Relaxed structures from a DFT study of S on As's site in GaAs (F-43m)

They can include metastable forms and reference structures, such as a clean host or a free molecule. Learned potentials proposed many of the starting structures, and made any amorphous part.

A periodic cell (As26Ga27S, charge +1), relaxed in r2SCAN:
54
Lattice="-8.502 0 8.502 0 8.502 8.502 -8.502 8.502 0" pbc="T T T"
Ga -2.832 5.669 2.844
Ga -5.651 8.489 2.849
Ga -0.021 2.865 2.857
As -4.249 4.247 4.248
As -7.098 7.088 4.245
As -9.912 9.907 4.246
Ga -2.832 2.843 5.668
Ga -11.335 5.676 5.666
Ga -5.653 5.668 5.666
Ga -0.007 5.669 5.668
Ga -8.495 8.507 5.677
Ga -2.831 8.485 5.668
Ga -5.667 11.333 5.685
As -7.105 4.252 7.081
As -9.92 7.093 7.08
As -4.25 7.086 7.089
As -12.756 9.906 7.089
As -7.081 9.918 7.092
As -9.912 12.751 7.087
Ga -5.647 2.862 8.476
Ga -8.501 5.686 8.498
Ga -2.83 5.667 8.491
Ga -11.323 8.508 8.505
Ga -5.667 8.501 8.504
Ga -0.007 8.495 8.488
Ga -8.499 11.333 8.502
Ga -2.849 11.334 8.5
Ga -5.672 14.156 8.507
As -9.917 4.252 9.896
As -12.757 7.09 9.903
As -7.082 7.088 9.917
S -15.582 9.904 9.919
As -9.909 9.918 9.921
As -4.252 9.918 9.917
As -12.751 12.749 9.94
As -7.082 12.744 9.92
As -9.907 15.591 9.931
Ga -5.666 5.684 11.336
Ga -8.495 8.502 11.332
Ga -2.839 8.506 11.328
Ga -11.317 11.333 11.335
Ga -5.665 11.333 11.334
Ga -8.496 14.156 11.33
As -9.911 7.087 12.749
As -7.083 9.921 12.747
As -12.752 9.939 12.752
As -15.562 12.751 12.754
As -9.919 12.763 12.754
As -12.747 15.595 12.753
Ga -5.671 8.505 14.157
Ga -8.502 11.334 14.152
As -9.914 9.938 15.588
As -12.748 12.763 15.584
As -15.569 15.591 15.595

A periodic cell (As26Ga27S, charge -1), relaxed in r2SCAN:
54
Lattice="-8.502 0 8.502 0 8.502 8.502 -8.502 8.502 0" pbc="T T T"
Ga -2.872 0.011 2.878
Ga -8.114 10.809 3.102
As -4.274 4.276 4.241
As -7.135 7.165 4.199
As -10.059 9.937 4.325
Ga -5.702 5.73 5.608
Ga -2.908 2.849 5.693
Ga -11.341 5.662 5.683
Ga -8.588 8.524 5.668
As -7.089 4.274 7.047
As -7.112 9.943 7.048
As -9.9 7.025 7.125
As -4.273 7.123 7.054
As -12.743 9.874 7.052
As -9.955 12.783 7.07
Ga -5.595 2.833 8.348
Ga -14.14 5.654 8.5
Ga -2.846 5.719 8.489
Ga -11.327 8.466 8.491
Ga -5.695 8.537 8.476
Ga -8.525 11.358 8.469
Ga -11.253 2.865 8.591
Ga -8.524 5.575 8.579
S -15.383 9.812 9.624
As -12.707 7.042 9.928
As -7.086 7.087 9.898
As -9.924 9.922 9.894
As -4.258 9.919 9.915
As -12.783 12.763 9.878
As -7.096 12.758 9.903
As -9.919 15.651 9.917
As -9.717 4.05 10.098
Ga -11.245 5.572 11.317
Ga -5.702 5.658 11.341
Ga -14.16 8.522 11.288
Ga -8.508 8.497 11.315
Ga -5.672 11.341 11.325
Ga -11.341 11.363 11.289
Ga -8.512 14.191 11.305
As -9.925 7.092 12.743
As -7.088 9.912 12.735
As -12.777 9.973 12.714
As -9.923 12.768 12.726
As -12.766 15.546 12.74
As -15.616 12.786 12.759
Ga -11.35 8.531 14.133
Ga -5.676 8.478 14.14
Ga -8.5 11.344 14.141
Ga -8.503 5.685 14.166
Ga -14.179 11.403 14.166
As -9.908 9.938 15.577
As -12.705 12.725 15.628
As -15.567 15.557 15.574
Ga -8.461 8.478 16.932

A periodic cell (As26Ga27S, atomic moments summing to 0.6 μB), relaxed in r2SCAN:
54
Lattice="-8.502 0 8.502 0 8.502 8.502 -8.502 8.502 0" pbc="T T T"
Ga -8.482 8.48 0.003
Ga -2.827 5.662 2.836
Ga -5.663 8.483 2.823
Ga -8.504 11.304 2.853
As -4.239 4.239 4.248
As -7.09 7.078 4.235
As -9.919 9.901 4.246
Ga -5.653 5.659 5.658
Ga -8.5 8.491 5.663
Ga -11.323 11.318 5.664
As -7.071 4.236 7.084
As -9.908 7.067 7.077
As -4.244 7.081 7.079
As -12.745 9.903 7.065
As -7.08 9.914 7.071
As -9.913 12.749 7.071
Ga -11.327 2.83 8.503
Ga -8.489 5.657 8.497
Ga -11.325 8.493 8.481
Ga -5.662 8.501 8.49
Ga -14.138 11.298 8.484
Ga -8.501 11.329 8.486
Ga -11.321 14.163 8.49
Ga -5.662 14.151 8.49
As -9.9 4.239 9.92
As -12.749 7.08 9.895
As -7.078 7.086 9.907
S -15.58 9.897 9.913
As -9.916 9.913 9.902
As -4.245 9.914 9.911
As -12.757 12.747 9.901
As -7.08 12.74 9.906
As -9.91 15.587 9.92
Ga -5.666 5.662 11.32
Ga -8.497 8.501 11.322
Ga -11.332 11.335 11.313
Ga -5.659 11.332 11.328
Ga -8.498 14.152 11.321
Ga -11.337 16.996 11.331
As -9.903 7.081 12.746
As -12.751 9.923 12.735
As -7.077 9.913 12.74
As -15.579 12.746 12.737
As -9.915 12.742 12.74
As -12.75 15.571 12.737
Ga -5.656 8.493 14.148
Ga -11.326 8.488 14.162
Ga -14.167 11.335 14.163
Ga -8.488 11.333 14.155
Ga -16.993 14.163 14.17
Ga -11.329 14.162 14.156
As -9.899 9.922 15.587
As -12.74 12.744 15.578
As -15.565 15.588 15.581

A periodic cell (As63Ga64S, charge +1), relaxed in r2SCAN:
128
Lattice="-11.336 0 11.336 0 11.336 11.336 -11.336 11.336 0" pbc="T T T"
Ga -5.671 5.667 0.002
Ga -5.674 2.837 2.836
Ga -8.499 5.663 2.836
Ga -2.834 5.668 2.844
Ga -5.669 8.503 2.844
Ga -0.023 2.86 2.855
Ga -8.481 11.317 2.855
As -4.252 4.251 4.25
As -9.934 9.926 4.243
As -12.745 12.739 4.243
As -7.085 7.084 4.251
Ga -5.67 0.003 5.666
Ga -2.833 2.844 5.667
Ga -11.334 5.667 5.665
Ga -5.666 5.669 5.67
Ga -0.009 5.668 5.668
Ga -14.17 8.505 5.667
Ga -8.492 8.502 5.667
Ga -2.836 8.498 5.67
Ga -11.333 11.338 5.682
Ga -5.668 11.325 5.668
Ga -8.503 14.168 5.686
As -7.086 4.25 7.083
As -9.921 7.086 7.084
As -4.25 7.083 7.085
As -12.753 9.921 7.085
As -7.084 9.919 7.087
As -15.587 12.753 7.085
As -9.919 12.754 7.095
As -12.752 15.587 7.086
Ga -5.669 2.843 8.503
Ga -14.172 5.671 8.5
Ga -8.492 5.668 8.501
Ga -2.835 5.669 8.501
Ga -17.005 8.505 8.502
Ga -11.334 8.506 8.503
Ga -5.665 8.498 8.5
Ga -0.009 8.503 8.502
Ga -14.168 11.339 8.503
Ga -8.499 11.334 8.507
Ga -2.834 11.325 8.502
Ga -11.338 14.173 8.508
Ga -5.67 14.168 8.504
Ga -8.504 17.003 8.504
As -9.937 4.246 9.923
As -12.755 7.089 9.917
As -7.085 7.087 9.919
As -15.586 9.92 9.918
As -9.919 9.921 9.919
As -4.252 9.919 9.919
As -18.429 12.738 9.927
As -12.752 12.752 9.92
As -7.085 12.754 9.92
As -15.586 15.587 9.92
As -9.917 15.587 9.921
As -12.752 18.421 9.919
Ga -8.48 2.859 11.313
Ga -11.335 5.686 11.336
Ga -5.669 5.668 11.326
Ga -14.169 8.505 11.338
Ga -8.5 8.508 11.334
Ga -2.833 8.503 11.327
Ga -16.989 11.338 11.338
Ga -11.335 11.337 11.337
Ga -5.673 11.334 11.333
Ga -0.02 11.32 11.316
Ga -14.164 14.172 11.334
Ga -8.503 14.168 11.337
Ga -2.852 14.169 11.336
Ga -11.339 16.999 11.333
Ga -8.503 19.822 11.338
As -12.748 4.246 12.734
As -18.429 9.926 12.738
As -15.588 7.087 12.751
As -9.919 7.095 12.752
As -12.753 9.921 12.753
As -7.085 9.921 12.753
S -21.253 12.74 12.753
As -15.578 12.753 12.753
As -9.919 12.753 12.753
As -4.26 12.754 12.753
As -18.427 15.58 12.77
As -12.751 15.587 12.754
As -7.086 15.587 12.752
As -15.586 18.422 12.755
As -9.919 18.413 12.753
As -12.744 21.263 12.768
Ga -8.504 5.685 14.168
Ga -11.338 8.508 14.172
Ga -5.669 8.505 14.168
Ga -14.165 11.333 14.172
Ga -8.503 11.337 14.168
Ga -2.848 11.338 14.167
Ga -16.986 14.168 14.169
Ga -11.334 14.168 14.168
Ga -14.168 17.003 14.167
Ga -11.334 19.822 14.168
As -12.752 7.087 15.587
As -15.585 9.919 15.587
As -9.919 9.921 15.586
As -18.426 12.771 15.581
As -12.752 12.754 15.586
As -7.086 12.753 15.585
As -21.237 15.58 15.581
As -15.585 15.591 15.589
As -9.92 15.587 15.585
As -18.42 18.424 15.588
As -12.754 18.421 15.588
As -15.587 21.257 15.586
Ga -8.504 8.505 17.002
Ga -11.339 11.334 16.998
Ga -14.168 14.168 17.001
Ga -8.5 14.172 16.997
Ga -17.004 17.007 17.004
As -12.753 9.919 18.419
As -15.587 12.756 18.421
As -9.919 12.754 18.412
As -18.419 15.591 18.422
As -12.756 15.591 18.418
As -21.253 18.422 18.422
As -15.587 18.425 18.42
As -18.421 21.256 18.42
Ga -8.505 11.338 19.823
Ga -11.336 14.169 19.819
As -12.748 12.772 21.26
As -15.589 15.591 21.252
As -18.42 18.421 21.253
As -21.24 21.262 21.263

A periodic cell (As26Ga27S, charge +1), relaxed in HSE06:
54
Lattice="-8.502 0 8.502 0 8.502 8.502 -8.502 8.502 0" pbc="T T T"
Ga -2.832 5.669 2.844
Ga -5.651 8.489 2.849
Ga -0.021 2.865 2.857
As -4.249 4.247 4.248
As -7.098 7.088 4.245
As -9.912 9.907 4.246
Ga -2.832 2.843 5.668
Ga -11.335 5.676 5.666
Ga -5.653 5.668 5.666
Ga -0.007 5.669 5.668
Ga -8.495 8.507 5.677
Ga -2.831 8.485 5.668
Ga -5.667 11.333 5.685
As -7.105 4.252 7.081
As -9.92 7.093 7.08
As -4.25 7.086 7.089
As -12.756 9.906 7.089
As -7.081 9.918 7.092
As -9.912 12.751 7.087
Ga -5.647 2.862 8.476
Ga -8.501 5.686 8.498
Ga -2.83 5.667 8.491
Ga -11.323 8.508 8.505
Ga -5.667 8.501 8.504
Ga -0.007 8.495 8.488
Ga -8.499 11.333 8.502
Ga -2.849 11.334 8.5
Ga -5.672 14.156 8.507
As -9.917 4.252 9.896
As -12.757 7.09 9.903
As -7.082 7.088 9.917
S -15.582 9.904 9.919
As -9.909 9.918 9.921
As -4.252 9.918 9.917
As -12.751 12.749 9.94
As -7.082 12.744 9.92
As -9.907 15.591 9.931
Ga -5.666 5.684 11.336
Ga -8.495 8.502 11.332
Ga -2.839 8.506 11.328
Ga -11.317 11.333 11.335
Ga -5.665 11.333 11.334
Ga -8.496 14.156 11.33
As -9.911 7.087 12.749
As -7.083 9.921 12.747
As -12.752 9.939 12.752
As -15.562 12.751 12.754
As -9.919 12.763 12.754
As -12.747 15.595 12.753
Ga -5.671 8.505 14.157
Ga -8.502 11.334 14.152
As -9.914 9.938 15.588
As -12.748 12.763 15.584
As -15.569 15.591 15.595

A periodic cell (As26Ga27S, net moment 1 μB), relaxed in HSE06:
54
Lattice="-8.502 0 8.502 0 8.502 8.502 -8.502 8.502 0" pbc="T T T"
Ga -8.482 8.48 0.003
Ga -2.827 5.662 2.836
Ga -5.663 8.483 2.823
Ga -8.504 11.304 2.853
As -4.239 4.239 4.248
As -7.09 7.078 4.235
As -9.919 9.901 4.246
Ga -5.653 5.659 5.658
Ga -8.5 8.491 5.663
Ga -11.323 11.318 5.664
As -7.071 4.236 7.084
As -9.908 7.067 7.077
As -4.244 7.081 7.079
As -12.745 9.903 7.065
As -7.08 9.914 7.071
As -9.913 12.749 7.071
Ga -11.327 2.83 8.503
Ga -8.489 5.657 8.497
Ga -11.325 8.493 8.481
Ga -5.662 8.501 8.49
Ga -14.138 11.298 8.484
Ga -8.501 11.329 8.486
Ga -11.321 14.163 8.49
Ga -5.662 14.151 8.49
As -9.9 4.239 9.92
As -12.749 7.08 9.895
As -7.078 7.086 9.907
S -15.58 9.897 9.913
As -9.916 9.913 9.902
As -4.245 9.914 9.911
As -12.757 12.747 9.901
As -7.08 12.74 9.906
As -9.91 15.587 9.92
Ga -5.666 5.662 11.32
Ga -8.497 8.501 11.322
Ga -11.332 11.335 11.313
Ga -5.659 11.332 11.328
Ga -8.498 14.152 11.321
Ga -11.337 16.996 11.331
As -9.903 7.081 12.746
As -12.751 9.923 12.735
As -7.077 9.913 12.74
As -15.579 12.746 12.737
As -9.915 12.742 12.74
As -12.75 15.571 12.737
Ga -5.656 8.493 14.148
Ga -11.326 8.488 14.162
Ga -14.167 11.335 14.163
Ga -8.488 11.333 14.155
Ga -16.993 14.163 14.17
Ga -11.329 14.162 14.156
As -9.899 9.922 15.587
As -12.74 12.744 15.578
As -15.565 15.588 15.581

A periodic cell (As26Ga27S, charge -1), relaxed in HSE06:
54
Lattice="-8.502 0 8.502 0 8.502 8.502 -8.502 8.502 0" pbc="T T T"
Ga -5.919 8.746 2.98
Ga -7.771 10.546 3.411
As -4.257 4.28 4.209
As -7.151 7.062 4.27
As -9.97 9.882 4.285
Ga -2.851 2.853 5.618
Ga -5.679 5.673 5.634
Ga -11.346 5.678 5.688
Ga -8.597 8.441 5.72
As -12.724 9.893 6.998
As -7.089 9.934 7.017
As -7.135 4.292 7.052
As -4.264 7.107 7.053
As -9.931 12.757 7.054
As -9.952 7.035 7.182
Ga -5.634 2.85 8.296
Ga -14.134 5.727 8.546
Ga -2.836 5.69 8.467
Ga -11.409 8.472 8.541
Ga -5.686 8.533 8.471
Ga -8.497 11.334 8.457
Ga -11.23 2.933 8.619
Ga -8.587 5.568 8.609
S -15.423 9.806 9.483
As -7.097 7.084 9.878
As -9.923 9.919 9.878
As -4.241 9.934 9.89
As -12.778 12.733 9.855
As -7.087 12.756 9.89
As -9.889 15.626 9.883
As -12.846 7.18 10.04
As -9.715 4.069 10.163
Ga -11.308 5.629 11.219
Ga -5.682 5.662 11.292
Ga -8.515 8.492 11.307
Ga -2.841 8.507 11.317
Ga -11.329 11.349 11.289
Ga -5.667 11.338 11.314
Ga -8.51 14.163 11.305
As -9.949 7.081 12.71
As -7.098 9.919 12.719
As -15.574 12.782 12.738
As -9.942 12.772 12.724
As -12.749 15.557 12.708
As -12.732 9.993 12.759
Ga -8.525 5.664 14.112
Ga -11.334 8.515 14.133
Ga -5.676 8.481 14.11
Ga -8.515 11.344 14.133
Ga -14.115 11.448 14.202
As -15.574 15.535 15.522
As -9.948 9.966 15.572
As -12.701 12.782 15.675
Ga -8.49 8.484 16.849

A periodic cell (As26Ga27S, charge +1), relaxed in DD-RSH-CAM:
54
Lattice="-8.502 0 8.502 0 8.502 8.502 -8.502 8.502 0" pbc="T T T"
Ga -2.832 5.669 2.844
Ga -5.651 8.489 2.849
Ga -0.021 2.865 2.857
As -4.249 4.247 4.248
As -7.098 7.088 4.245
As -9.912 9.907 4.246
Ga -2.832 2.843 5.668
Ga -11.335 5.676 5.666
Ga -5.653 5.668 5.666
Ga -0.007 5.669 5.668
Ga -8.495 8.507 5.677
Ga -2.831 8.485 5.668
Ga -5.667 11.333 5.685
As -7.105 4.252 7.081
As -9.92 7.093 7.08
As -4.25 7.086 7.089
As -12.756 9.906 7.089
As -7.081 9.918 7.092
As -9.912 12.751 7.087
Ga -5.647 2.862 8.476
Ga -8.501 5.686 8.498
Ga -2.83 5.667 8.491
Ga -11.323 8.508 8.505
Ga -5.667 8.501 8.504
Ga -0.007 8.495 8.488
Ga -8.499 11.333 8.502
Ga -2.849 11.334 8.5
Ga -5.672 14.156 8.507
As -9.917 4.252 9.896
As -12.757 7.09 9.903
As -7.082 7.088 9.917
S -15.582 9.904 9.919
As -9.909 9.918 9.921
As -4.252 9.918 9.917
As -12.751 12.749 9.94
As -7.082 12.744 9.92
As -9.907 15.591 9.931
Ga -5.666 5.684 11.336
Ga -8.495 8.502 11.332
Ga -2.839 8.506 11.328
Ga -11.317 11.333 11.335
Ga -5.665 11.333 11.334
Ga -8.496 14.156 11.33
As -9.911 7.087 12.749
As -7.083 9.921 12.747
As -12.752 9.939 12.752
As -15.562 12.751 12.754
As -9.919 12.763 12.754
As -12.747 15.595 12.753
Ga -5.671 8.505 14.157
Ga -8.502 11.334 14.152
As -9.914 9.938 15.588
As -12.748 12.763 15.584
As -15.569 15.591 15.595

A periodic cell (As26Ga27S, net moment 1 μB), relaxed in DD-RSH-CAM:
54
Lattice="-8.502 0 8.502 0 8.502 8.502 -8.502 8.502 0" pbc="T T T"
Ga -8.483 8.487 0.003
Ga -5.656 2.83 2.828
Ga -8.505 11.285 2.852
As -4.238 4.245 4.246
As -7.084 7.084 4.233
As -9.921 9.909 4.248
Ga -8.486 2.833 5.66
Ga -5.656 5.658 5.659
Ga -8.503 8.495 5.657
Ga -11.325 11.319 5.66
As -7.066 4.232 7.09
As -9.907 7.071 7.076
As -4.243 7.081 7.077
As -12.738 9.91 7.065
As -7.08 9.911 7.071
As -9.913 12.749 7.072
Ga -11.324 2.834 8.504
Ga -8.493 5.653 8.494
Ga -11.328 8.494 8.48
Ga -5.662 8.498 8.492
Ga -14.136 11.283 8.482
Ga -8.499 11.329 8.486
Ga -11.322 14.165 8.492
As -9.895 4.233 9.924
As -12.753 7.086 9.902
As -7.08 7.079 9.907
S -15.58 9.89 9.91
As -9.916 9.911 9.903
As -4.242 9.913 9.909
As -12.756 12.74 9.896
As -7.077 12.742 9.908
As -9.904 15.59 9.918
Ga -11.328 5.66 11.331
Ga -5.665 5.656 11.32
Ga -14.168 8.49 11.32
Ga -8.496 8.499 11.322
Ga -11.331 11.336 11.313
Ga -8.496 14.155 11.324
Ga -11.333 16.999 11.333
As -9.908 7.08 12.743
As -12.754 9.922 12.733
As -7.077 9.913 12.742
As -15.589 12.741 12.733
As -9.912 12.742 12.743
As -12.75 15.574 12.739
Ga -11.326 8.491 14.161
Ga -14.172 11.336 14.158
Ga -16.995 14.164 14.166
Ga -11.329 14.163 14.158
Ga -14.157 17 14.156
As -9.9 9.922 15.59
As -12.744 12.742 15.577
As -15.571 15.59 15.586
Ga -14.162 14.155 16.994

A periodic cell (As26Ga27S, charge -1), relaxed in DD-RSH-CAM:
54
Lattice="-8.502 0 8.502 0 8.502 8.502 -8.502 8.502 0" pbc="T T T"
Ga -5.908 8.734 2.956
Ga -7.798 10.572 3.375
As -4.257 4.278 4.21
As -7.154 7.066 4.261
As -9.978 9.888 4.289
Ga -2.856 2.853 5.627
Ga -5.682 5.677 5.629
Ga -11.345 5.677 5.692
Ga -8.597 8.445 5.717
As -7.139 4.294 7.048
As -4.269 7.112 7.049
As -12.723 9.886 7.003
As -7.092 9.937 7.012
As -9.936 12.764 7.057
As -9.943 7.027 7.186
Ga -5.635 2.849 8.291
Ga -14.13 5.72 8.546
Ga -2.841 5.699 8.469
Ga -11.402 8.466 8.541
Ga -5.689 8.539 8.469
Ga -8.501 11.337 8.454
Ga -11.221 2.926 8.628
Ga -8.578 5.559 8.619
S -15.422 9.811 9.485
As -7.095 7.089 9.88
As -9.923 9.922 9.877
As -4.243 9.933 9.894
As -12.785 12.737 9.851
As -7.089 12.754 9.889
As -9.891 15.634 9.884
As -12.837 7.17 10.043
As -9.688 4.042 10.181
Ga -11.291 5.614 11.23
Ga -5.683 5.665 11.297
Ga -8.516 8.495 11.306
Ga -2.845 8.509 11.325
Ga -5.669 11.337 11.316
Ga -11.333 11.353 11.282
Ga -8.515 14.162 11.301
As -9.947 7.082 12.713
As -7.098 9.918 12.721
As -15.577 12.785 12.74
As -9.947 12.773 12.722
As -12.748 15.555 12.713
As -12.735 9.994 12.751
Ga -8.524 5.666 14.118
Ga -11.337 8.519 14.13
Ga -5.676 8.479 14.112
Ga -8.518 11.344 14.127
Ga -14.117 11.447 14.199
As -15.569 15.534 15.529
As -9.948 9.968 15.571
As -12.694 12.774 15.68
Ga -8.488 8.487 16.85
